Relaxed structures: Ga2S2Te

The amount of As in Ga2S2Te was varied, by putting it in place of one Te atom in cells of 40 and 20 atoms. In each cell the atoms and the lattice relaxed.

As substituting for Te in Ga2S2Te (I41md), 12.5% As, spin-polarized, relaxed in r2SCAN:
{"group": "Fmm2", "cell": {"a": 14.199, "b": 14.242, "c": 20.509}, "sites": [["As", "4a", 0, 0, 0.2545], ["Ga", "8c", 0, 0.11, 0.4561], ["Ga", "8c", 0, 0.1107, 0.9552], ["Ga", "8d", 0.1332, 0, 0.3292], ["Ga", "8d", 0.1411, 0, 0.8306], ["Ga", "16e", 0.111, 0.2498, 0.0803], ["Ga", "16e", 0.2494, 0.1387, 0.7054], ["S", "8c", 0, 0.1295, 0.0664], ["S", "8c", 0, 0.1298, 0.5673], ["S", "8d", 0.1208, 0, 0.9418], ["S", "8d", 0.1208, 0, 0.4418], ["S", "16e", 0.1296, 0.2491, 0.1916], ["S", "16e", 0.2473, 0.1197, 0.3164], ["Te", "4a", 0, 0, 0.7524], ["Te", "8b", 0.25, 0.25, 0.001], ["Te", "8c", 0, 0.2493, 0.3769], ["Te", "8d", 0.2476, 0, 0.6261]]}

As substituting for Te in Ga2S2Te (I41md), 12.5% As, spin-polarized, relaxed in PBE:
{"group": "Fmm2", "cell": {"a": 14.372, "b": 14.421, "c": 20.77}, "sites": [["As", "4a", 0, 0, 0.2543], ["Ga", "8c", 0, 0.1101, 0.4561], ["Ga", "8c", 0, 0.1107, 0.9553], ["Ga", "8d", 0.1328, 0, 0.329], ["Ga", "8d", 0.1411, 0, 0.8305], ["Ga", "16e", 0.1112, 0.2498, 0.0803], ["Ga", "16e", 0.2493, 0.1385, 0.7054], ["S", "8c", 0, 0.1298, 0.0664], ["S", "8c", 0, 0.1303, 0.5672], ["S", "8d", 0.1204, 0, 0.4417], ["S", "8d", 0.1204, 0, 0.9417], ["S", "16e", 0.1299, 0.249, 0.1914], ["S", "16e", 0.2473, 0.1193, 0.3163], ["Te", "4a", 0, 0, 0.7527], ["Te", "8b", 0.25, 0.25, 0.0013], ["Te", "8c", 0, 0.2494, 0.3773], ["Te", "8d", 0.2468, 0, 0.6264]]}

As substituting for Te in Ga2S2Te (I41md), 25% As, spin-polarized, relaxed in r2SCAN:
20
Lattice="-7.1015 0 0 0 -7.0629 0 0 0 10.2788" pbc="T T T"
As 0 -3.531 0.112
S -5.404 0 1.356
S -1.698 0 1.356
Ga 0 -5.441 1.631
Ga 0 -1.622 1.631
Te -3.551 -3.531 2.617
S 0 -5.25 3.942
S 0 -1.813 3.942
Ga -5.542 -3.531 4.234
Ga -1.559 -3.531 4.234
Te -3.551 0 5.156
S -5.266 -3.531 6.513
S -1.835 -3.531 6.513
Ga -3.551 -5.101 6.79
Ga -3.551 -1.962 6.79
Te 0 0 7.725
S -3.551 -5.353 9.073
S -3.551 -1.71 9.073
Ga -5.138 0 9.363
Ga -1.964 0 9.363

As substituting for Te in Ga2S2Te (I41md), 25% As, spin-polarized, relaxed in PBE:
20
Lattice="-7.1902 0 0 0 -7.1483 0 0 0 10.4119" pbc="T T T"
As 0 -3.574 0.11
S -5.477 0 1.371
S -1.714 0 1.371
Ga 0 -5.502 1.649
Ga 0 -1.646 1.649
Te -3.595 -3.574 2.663
S 0 -5.309 3.99
S 0 -1.839 3.99
Ga -5.611 -3.574 4.29
Ga -1.579 -3.574 4.29
Te -3.595 0 5.231
S -5.327 -3.574 6.596
S -1.863 -3.574 6.596
Ga -3.595 -5.165 6.878
Ga -3.595 -1.984 6.878
Te 0 0 7.832
S -3.595 -5.423 9.188
S -3.595 -1.726 9.188
Ga -5.204 0 9.484
Ga -1.986 0 9.484
